Relaxed structures: Zr3NbTe8

In Zr3NbTe8, one Nb atom in 4 was replaced by Al, Sb or Ta. All runs used one cell of 48 atoms, in which the atoms and the lattice relaxed.

Zr3NbTe8 (R-3m), relaxed in rVV10:
{"group": "R-3m", "cell": {"a": 7.848, "c": 21.113}, "sites": [["Nb", "3a", 0, 0, 0], ["Te", "6c", 0, 0, 0.2455], ["Te", "18h", 0.0065, 0.5032, 0.753], ["Zr", "9e", 0, 0.5, 0]]}

Zr3NbTe8 (R-3m), relaxed in HSE06+D3(BJ):
{"group": "R-3m", "cell": {"a": 7.537, "c": 20.245}, "sites": [["Nb", "3a", 0, 0, 0], ["Te", "6c", 0, 0, 0.242], ["Te", "18h", 0.0067, 0.5034, 0.7563], ["Zr", "9e", 0, 0.5, 0]]}

Al substituting for Nb in Zr3NbTe8 (R-3m), 1 in 4, relaxed in r2SCAN+D3(BJ):
{"group": "R-3m", "cell": {"a": 15.683, "c": 20.899}, "sites": [["Al", "3b", 0, 0, 0.5], ["Nb", "9d", 0, 0.5, 0.5], ["Te", "6c", 0, 0, 0.2533], ["Te", "18h", 0.0011, 0.5005, 0.7471], ["Te", "18h", 0.0819, 0.1638, 0.4169], ["Te", "18h", 0.0852, 0.1703, 0.9182], ["Te", "36i", 0.0043, 0.2516, 0.7484], ["Zr", "18g", 0, 0.2508, 0.5], ["Zr", "18h", 0.0831, 0.1662, 0.167]]}

Al substituting for Nb in Zr3NbTe8 (R-3m), 1 in 4, relaxed in rVV10:
{"group": "R-3m", "cell": {"a": 15.808, "c": 20.978}, "sites": [["Al", "3b", 0, 0, 0.5], ["Nb", "9d", 0, 0.5, 0.5], ["Te", "6c", 0, 0, 0.2552], ["Te", "18h", 0.0015, 0.5008, 0.7458], ["Te", "18h", 0.0827, 0.1653, 0.4159], ["Te", "18h", 0.085, 0.1699, 0.9196], ["Te", "36i", 0.0043, 0.2512, 0.7467], ["Zr", "18g", 0, 0.2522, 0.5], ["Zr", "18h", 0.0829, 0.1658, 0.1672]]}

Al substituting for Nb in Zr3NbTe8 (R-3m), 1 in 4, relaxed in HSE06+D3(BJ):
{"group": "R-3m", "cell": {"a": 15.212, "c": 20.105}, "sites": [["Al", "3b", 0, 0, 0.5], ["Nb", "9d", 0, 0.5, 0.5], ["Te", "6c", 0, 0, 0.2581], ["Te", "18h", 0.0012, 0.5006, 0.7424], ["Te", "18h", 0.0821, 0.1642, 0.4122], ["Te", "18h", 0.085, 0.1701, 0.9228], ["Te", "36i", 0.0043, 0.2516, 0.7438], ["Zr", "18g", 0, 0.2512, 0.5], ["Zr", "18h", 0.083, 0.1659, 0.1671]]}

Sb substituting for Nb in Zr3NbTe8 (R-3m), 1 in 4, relaxed in r2SCAN+D3(BJ):
{"group": "R-3m", "cell": {"a": 15.79, "c": 20.874}, "sites": [["Nb", "9d", 0, 0.5, 0.5], ["Sb", "3b", 0, 0, 0.5], ["Te", "6c", 0, 0, 0.2529], ["Te", "18h", 0.0011, 0.5006, 0.7475], ["Te", "18h", 0.0853, 0.1707, 0.9182], ["Te", "18h", 0.0879, 0.1758, 0.4142], ["Te", "36i", 0.0051, 0.2508, 0.7489], ["Zr", "18g", 0, 0.2531, 0.5], ["Zr", "18h", 0.0827, 0.1655, 0.1664]]}

Sb substituting for Nb in Zr3NbTe8 (R-3m), 1 in 4, relaxed in rVV10:
{"group": "R-3m", "cell": {"a": 15.922, "c": 20.94}, "sites": [["Nb", "9d", 0, 0.5, 0.5], ["Sb", "3b", 0, 0, 0.5], ["Te", "6c", 0, 0, 0.2546], ["Te", "18h", 0.0011, 0.5006, 0.7461], ["Te", "18h", 0.0852, 0.1703, 0.9197], ["Te", "18h", 0.0888, 0.1776, 0.4123], ["Te", "36i", 0.005, 0.2505, 0.7474], ["Zr", "18g", 0, 0.2533, 0.5], ["Zr", "18h", 0.0826, 0.1653, 0.1665]]}

Sb substituting for Nb in Zr3NbTe8 (R-3m), 1 in 4, relaxed in HSE06+D3(BJ):
{"group": "R-3m", "cell": {"a": 15.312, "c": 20.084}, "sites": [["Nb", "9d", 0, 0.5, 0.5], ["Sb", "3b", 0, 0, 0.5], ["Te", "6c", 0, 0, 0.2583], ["Te", "18h", 0.0013, 0.5007, 0.7429], ["Te", "18h", 0.0852, 0.1703, 0.9226], ["Te", "18h", 0.0881, 0.1762, 0.4095], ["Te", "36i", 0.0052, 0.2509, 0.7441], ["Zr", "18g", 0, 0.2535, 0.5], ["Zr", "18h", 0.0826, 0.1652, 0.1669]]}

Ta substituting for Nb in Zr3NbTe8 (R-3m), 1 in 4, relaxed in r2SCAN+D3(BJ):
{"group": "R-3m", "cell": {"a": 15.571, "c": 21.008}, "sites": [["Nb", "9d", 0, 0.5, 0.5], ["Ta", "3b", 0, 0, 0.5], ["Te", "6c", 0, 0, 0.2535], ["Te", "18h", 0.0002, 0.5001, 0.7468], ["Te", "18h", 0.0812, 0.1624, 0.4157], ["Te", "18h", 0.0851, 0.1702, 0.9184], ["Te", "36i", 0.0036, 0.2516, 0.7481], ["Zr", "18g", 0, 0.2513, 0.5], ["Zr", "18h", 0.0832, 0.1664, 0.1667]]}

Ta substituting for Nb in Zr3NbTe8 (R-3m), 1 in 4, relaxed in rVV10:
{"group": "R-3m", "cell": {"a": 15.706, "c": 21.099}, "sites": [["Nb", "9d", 0, 0.5, 0.5], ["Ta", "3b", 0, 0, 0.5], ["Te", "6c", 0, 0, 0.2548], ["Te", "18h", 0.0003, 0.5001, 0.7456], ["Te", "18h", 0.0814, 0.1629, 0.4144], ["Te", "18h", 0.0849, 0.1699, 0.9197], ["Te", "36i", 0.0034, 0.2514, 0.7467], ["Zr", "18g", 0, 0.2515, 0.5], ["Zr", "18h", 0.0831, 0.1663, 0.1667]]}

Ta substituting for Nb in Zr3NbTe8 (R-3m), 1 in 4, relaxed in HSE06+D3(BJ):
{"group": "R-3m", "cell": {"a": 15.078, "c": 20.226}, "sites": [["Nb", "9d", 0, 0.5, 0.5], ["Ta", "3b", 0, 0, 0.5], ["Te", "6c", 0, 0, 0.2583], ["Te", "18h", 0.0003, 0.5002, 0.742], ["Te", "18h", 0.0816, 0.1632, 0.4109], ["Te", "18h", 0.085, 0.17, 0.923], ["Te", "36i", 0.0035, 0.2515, 0.7435], ["Zr", "18g", 0, 0.2513, 0.5], ["Zr", "18h", 0.0832, 0.1663, 0.1667]]}
